Relaxed structures from a DFT study of Y on In's site in InP (F-43m); neutral

They can include metastable forms, forms that only their symmetry keeps from distorting, and reference structures, such as a clean host or a free molecule. Many lattices were held, and may come from another functional.

A supercell with the defect (31 In, 32 P and 1 Y atoms), relaxed in r2SCAN:
64
Lattice="0 11.8937 0 -11.8937 0 0 0 0 11.8937" pbc="T T T"
In -8.895 2.993 0.007
In -5.946 5.941 0
In 0.001 5.941 0.001
In -2.998 8.89 0.008
In -5.946 11.888 0
Y 0.001 11.888 0.001
P -10.344 1.545 1.55
P -4.459 1.481 1.487
P -7.419 4.468 1.495
P -1.487 4.454 1.488
P -10.406 7.43 1.487
P -4.474 7.414 1.494
P -7.435 10.402 1.487
P -1.549 10.339 1.55
In -8.895 0.003 2.998
In -11.887 2.993 2.999
In -5.942 2.968 2.974
In -8.92 5.945 2.974
In -2.973 5.939 2.974
In -5.951 8.915 2.973
In -0.007 8.89 2.998
In -2.999 11.881 2.999
P -7.419 1.489 4.475
P -1.487 1.482 4.459
P -10.399 4.468 4.475
P -4.46 4.456 4.461
P -7.433 7.428 4.461
P -1.494 7.415 4.475
P -10.407 10.402 4.459
P -4.474 10.393 4.475
In -2.973 2.968 5.943
In -5.946 5.941 5.947
In 0 5.941 5.948
In -8.92 8.915 5.943
In -5.946 11.888 5.947
In 0 11.888 5.947
In -8.92 2.968 5.951
In -2.973 8.915 5.952
P -10.406 1.481 7.435
P -4.474 1.489 7.42
P -7.433 4.456 7.434
P -1.494 4.468 7.42
P -10.4 7.414 7.42
P -4.46 7.427 7.434
P -7.419 10.393 7.42
P -1.487 10.402 7.436
In -2.997 0.003 8.897
In -5.951 2.968 8.92
In -0.006 2.993 8.896
In -8.92 5.939 8.921
In -2.973 5.945 8.921
In -11.886 8.89 8.896
In -5.942 8.915 8.921
In -8.894 11.881 8.895
P -1.549 1.545 10.345
P -10.344 10.339 10.344
P -7.435 1.481 10.407
P -10.406 4.454 10.407
P -4.474 4.468 10.4
P -7.419 7.415 10.4
P -1.486 7.43 10.408
P -4.458 10.402 10.407
In -2.998 2.993 11.887
In -8.896 8.89 11.887

A supercell with the defect (107 In, 108 P and 1 Y atoms), relaxed in r2SCAN:
216
Lattice="0 17.8406 0 -17.8406 0 0 0 0 17.8406" pbc="T T T"
In -11.895 0 0
In -5.945 0 0
In -14.838 3.003 0.01
In -8.92 2.974 0
In 0 5.945 0
In -5.96 5.96 0.003
In -14.866 8.921 0
In -8.92 8.92 0
In -2.974 8.92 0.001
In -11.88 11.88 0.003
In 0 11.896 0
In -3.001 14.839 0.01
In -8.921 14.866 0
P -10.407 1.487 1.486
P -4.459 1.488 1.488
P -13.358 4.484 1.493
P -7.435 4.461 1.488
P -1.488 4.459 1.488
P -16.355 7.434 1.486
P -10.401 7.439 1.49
P -4.461 7.435 1.488
P -13.379 10.405 1.488
P -7.439 10.402 1.491
P -1.486 10.407 1.486
P -16.353 13.381 1.488
P -10.405 13.38 1.488
P -4.482 13.359 1.492
P -1.548 16.292 1.548
P -13.381 16.353 1.488
P -7.434 16.355 1.486
P -16.288 1.553 1.555
In -14.838 0.008 3.003
In -8.921 0 2.974
In -17.833 3.003 3.003
In -11.889 2.975 2.975
In -5.946 2.973 2.974
In -8.919 5.947 2.976
In -2.974 5.947 2.974
In -14.865 5.954 2.975
In -11.893 8.921 2.976
In -5.948 8.919 2.976
In 0 8.921 2.974
In -14.867 11.893 2.974
In -8.921 11.893 2.976
In -2.976 11.889 2.975
In -0.009 14.839 3.001
In -11.893 14.867 2.974
In -5.953 14.866 2.975
In -3.001 17.831 3.001
P -13.358 1.492 4.483
P -7.435 1.488 4.461
P -1.488 1.488 4.459
P -16.348 4.483 4.483
P -10.405 4.463 4.463
P -4.46 4.46 4.461
P -13.378 7.436 4.463
P -7.434 7.434 4.462
P -1.488 7.435 4.461
P -16.353 10.405 4.461
P -10.407 10.407 4.462
P -4.463 10.405 4.463
P -13.38 13.38 4.46
P -7.436 13.378 4.463
P -1.492 13.359 4.482
P -4.482 16.348 4.482
P -16.353 16.352 4.459
P -10.405 16.353 4.461
In 0 0 5.945
In -8.919 2.976 5.947
In -2.973 2.973 5.948
In -11.893 5.948 5.948
In -5.947 5.947 5.947
In -14.865 8.921 5.948
In -8.92 8.92 5.948
In -2.976 8.92 5.948
In -11.894 11.894 5.947
In -5.948 11.893 5.948
In -14.867 14.867 5.948
In -8.921 14.865 5.948
In -5.96 0.003 5.96
In -14.865 2.975 5.953
In -0.003 5.96 5.96
In -17.838 11.881 5.96
In -2.975 14.865 5.952
In -11.88 17.838 5.96
P -16.354 1.486 7.434
P -10.402 1.491 7.439
P -4.461 1.488 7.436
P -13.378 4.463 7.436
P -7.434 4.462 7.433
P -1.488 4.461 7.435
P -16.35 7.439 7.439
P -10.406 7.434 7.434
P -4.462 7.434 7.433
P -13.379 10.407 7.434
P -7.434 10.407 7.434
P -1.49 10.402 7.439
P -16.353 13.38 7.435
P -10.407 13.379 7.434
P -4.463 13.378 7.435
P -13.379 16.353 7.435
P -7.439 16.35 7.439
P -1.486 16.354 7.433
In -14.866 0 8.92
In -8.92 0 8.92
In -2.974 0 8.92
In -11.893 2.976 8.922
In -5.948 2.976 8.919
In 0 2.974 8.92
In -14.865 5.947 8.922
In -8.92 5.948 8.92
In -2.976 5.948 8.919
In -11.893 8.92 8.92
In -5.948 8.92 8.92
In 0 8.921 8.92
In -14.865 11.893 8.919
In -8.92 11.893 8.92
In -2.976 11.893 8.921
In -11.893 14.865 8.919
In -5.947 14.865 8.921
In -0.001 14.866 8.92
P -13.38 1.488 10.406
P -7.439 1.491 10.402
P -1.486 1.486 10.407
P -16.352 4.461 10.406
P -10.407 4.462 10.407
P -4.463 4.463 10.405
P -13.379 7.433 10.407
P -7.434 7.434 10.406
P -1.49 7.44 10.401
P -16.35 10.401 10.402
P -10.406 10.406 10.406
P -4.462 10.407 10.407
P -13.378 13.378 10.405
P -7.433 13.379 10.407
P -1.488 13.38 10.406
P -16.355 16.355 10.407
P -10.401 16.35 10.401
P -4.461 16.352 10.406
In -11.88 0.003 11.88
In 0 0 11.895
In -14.868 2.973 11.895
In -8.922 2.976 11.893
In -2.975 2.975 11.887
In -11.894 5.947 11.894
In -5.948 5.948 11.893
In -17.837 5.96 11.88
In -14.865 8.919 11.893
In -8.92 8.92 11.893
In -2.976 8.921 11.893
In -11.893 11.892 11.893
In -5.947 11.894 11.894
In -0.003 11.88 11.88
In -14.866 14.865 11.887
In -8.919 14.865 11.893
In -2.974 14.867 11.894
In -5.96 17.837 11.881
P -16.353 1.487 13.383
P -10.406 1.488 13.38
P -4.483 1.493 13.358
P -13.381 4.46 13.381
P -7.436 4.463 13.378
P -1.493 4.484 13.357
P -16.352 7.435 13.38
P -10.407 7.433 13.379
P -4.463 7.436 13.378
P -13.378 10.405 13.378
P -7.434 10.407 13.379
P -1.488 10.405 13.379
P -16.348 13.358 13.357
P -10.405 13.378 13.378
P -4.461 13.38 13.381
P -13.357 16.348 13.357
P -7.435 16.353 13.38
P -1.488 16.353 13.382
In -3.003 0.008 14.838
In -0.01 3.003 14.838
In -17.832 14.837 14.838
In -14.838 17.83 14.838
In -8.92 0 14.866
In -11.895 2.973 14.868
In -5.952 2.975 14.865
In -14.868 5.946 14.868
In -8.922 5.947 14.865
In -2.975 5.953 14.865
In -11.893 8.919 14.865
In -5.948 8.921 14.865
In 0 8.921 14.866
In -14.865 11.888 14.865
In -8.919 11.893 14.865
In -2.974 11.893 14.868
In -11.888 14.865 14.865
In -5.948 14.867 14.868
P -1.555 1.553 16.288
P -4.483 4.483 16.348
P -7.439 7.439 16.35
P -10.402 10.401 16.35
P -13.357 13.358 16.348
P -16.288 16.286 16.288
P -13.383 1.487 16.353
P -7.434 1.487 16.354
P -16.353 4.458 16.353
P -10.406 4.461 16.352
P -13.38 7.435 16.352
P -1.486 7.434 16.355
P -16.354 10.407 16.354
P -4.461 10.405 16.353
P -7.436 13.379 16.353
P -1.488 13.381 16.353
P -10.407 16.355 16.354
P -4.459 16.352 16.353
Y -17.836 0.005 17.836
In -3.003 3.003 17.832
In -11.88 5.96 17.837
In -5.96 11.881 17.838
In -14.838 14.837 17.833

A supercell with the defect (31 In, 32 P and 1 Y atoms), relaxed in HSE06 with r2SCAN's correction to the forces for the k-mesh:
64
Lattice="0 11.8446 0 -11.8446 0 0 0 0 11.8446" pbc="T T T"
In -5.923 -0.001 0.001
In -8.859 2.986 0.006
In -5.923 5.921 0.001
In -0.001 5.922 0.001
In -2.987 8.857 0.007
Y -0.002 11.842 0.003
P -10.297 1.548 1.544
P -4.44 1.482 1.48
P -1.48 4.443 1.48
P -7.389 4.457 1.486
P -10.363 7.405 1.48
P -4.455 7.39 1.486
P -1.548 10.298 1.548
P -7.403 10.365 1.48
In -8.859 0.007 2.987
In -11.839 2.986 2.986
In -5.92 2.961 2.962
In -8.884 5.925 2.962
In -2.962 5.919 2.962
In -5.927 8.882 2.962
In -0.007 8.857 2.987
In -2.989 11.838 2.989
P -1.48 1.482 4.44
P -4.441 4.444 4.441
P -7.402 7.403 4.441
P -10.363 10.365 4.439
P -7.388 1.489 4.455
P -10.356 4.456 4.455
P -1.486 7.39 4.455
P -4.456 10.357 4.455
In -5.923 -0.001 5.923
In -0.001 -0.001 5.923
In -8.884 2.96 5.926
In -2.962 2.961 5.92
In -5.923 5.921 5.923
In -0.001 5.921 5.923
In -8.884 8.883 5.92
In -2.962 8.882 5.927
P -10.363 1.482 7.402
P -4.454 1.489 7.388
P -7.402 4.443 7.402
P -1.486 4.456 7.389
P -10.357 7.39 7.388
P -4.441 7.403 7.402
P -7.388 10.358 7.388
P -1.48 10.365 7.403
In -2.987 0.007 8.86
In -5.926 2.96 8.884
In -0.006 2.986 8.859
In -8.884 5.92 8.884
In -2.962 5.925 8.885
In -11.839 8.858 8.859
In -5.92 8.883 8.884
In -8.858 11.838 8.858
P -1.544 1.548 10.297
P -10.297 10.3 10.297
P -7.403 1.482 10.363
P -10.362 4.443 10.362
P -4.454 4.456 10.356
P -7.388 7.39 10.356
P -1.48 7.405 10.363
P -4.44 10.365 10.363
In -2.986 2.985 11.839
In -8.859 8.858 11.839

A supercell with the defect (31 In, 32 P and 1 Y atoms), relaxed in PBEsol with r2SCAN's correction to the forces for the k-mesh:
64
Lattice="0 11.8636 0 -11.8636 0 0 0 0 11.8636" pbc="T T T"
In -5.932 0 0
In -8.876 2.987 0.008
In -5.932 5.932 0
In 0 5.931 0
In -2.988 8.876 0.008
P -10.324 1.542 1.541
P -4.447 1.484 1.483
P -7.4 4.463 1.487
P -1.482 4.45 1.482
P -10.38 7.417 1.483
P -4.461 7.405 1.489
P -1.535 10.33 1.534
P -7.415 10.383 1.482
In -8.876 0.006 2.99
In -11.861 2.988 2.99
In -5.93 2.965 2.967
In -8.899 5.932 2.966
In -2.966 5.93 2.966
In -5.938 8.897 2.966
In -0.008 8.876 2.988
In -2.99 11.855 2.989
P -1.483 1.484 4.447
P -4.448 4.451 4.448
P -7.414 7.415 4.448
P -10.38 10.381 4.446
P -7.401 1.492 4.461
P -10.373 4.462 4.461
P -1.489 7.405 4.46
P -4.46 10.373 4.46
In -5.931 0 5.931
In 0 0 5.932
In -8.9 2.964 5.939
In -2.967 2.965 5.93
In -5.932 5.931 5.932
In 0 5.932 5.931
In -8.899 8.897 5.93
In -2.966 8.897 5.938
P -10.38 1.483 7.417
P -4.461 1.491 7.402
P -7.413 4.451 7.413
P -1.487 4.463 7.4
P -10.373 7.403 7.401
P -4.448 7.415 7.414
P -7.399 10.375 7.399
P -1.482 10.383 7.415
In -2.99 0.006 8.876
In -5.938 2.964 8.9
In -0.008 2.987 8.877
In -8.899 5.928 8.899
In -2.966 5.932 8.899
In -11.86 8.874 8.876
In -5.93 8.897 8.899
In -8.875 11.853 8.875
P -1.541 1.542 10.324
P -10.323 10.322 10.323
P -7.417 1.483 10.38
P -10.379 4.448 10.379
P -4.461 4.462 10.373
P -7.401 7.403 10.373
P -1.483 7.417 10.38
P -4.446 10.381 10.379
Y -11.86 0.003 11.86
In -2.99 2.988 11.861
In -8.876 8.874 11.86
